Computed properties of Mn2BiCl (P4mm)

Mn2BiCl was derived from Mn2AsCl (P4mm; itself made from FeSe by substitution) by replacing As by Bi.

How was it computed?
The geometry is from rev-vdW-DF2 (VASP, 500 eV cutoff) under symmetry constraints.

Computing times, on virtual CPUs of a shared server
Method | k-points | One run
rev-vdW-DF2 (VASP) | 9×9×4 | 3.1 min on 8 CPUs
TPSS (VASP) | 9×9×4 | 30 min on 8 CPUs
HSEsol (VASP) | 5×5×2 | 13 min on 16 CPUs
One run is the wall time to compute the 8-atom cell from scratch, at fixed geometry with those k-points, plus any analysis of its bands, orbitals and charges, which differs between methods.

A machine-learned potential finds that this structure, once disturbed, distorts and gains at least 46 meV per atom. The formation energy's elemental references include antiferromagnetic fcc Mn. Bulk Mn2BiCl was computed with one antiparallel order, which can lower its symmetry. At its relaxed geometry under rev-vdW-DF2, the parallel order ends about 310 meV per magnetic atom higher, and no other order was tried.

Where are the atoms?
{"space_group": "P4mm (No. 99)", "abc_angstrom": [3.892, 3.892, 6.101], "angles": [90, 90, 90], "sites": [["Cl", "1a", 0, 0, 0.7413], ["Mn", "2c", 0, 0.5, 0.9811], ["Bi", "1b", 0.5, 0.5, 0.2966]]}

What does the calculation predict?
Property | rev-vdW-DF2
Formation energy (eV/atom) | 0.034
Volume per atom (Å³) | 23.11

It has no band gap in rev-vdW-DF2, and the states at the Fermi level are mainly Mn d.

What is known of its stability?
In rev-vdW-DF2 it is unstable against its elements.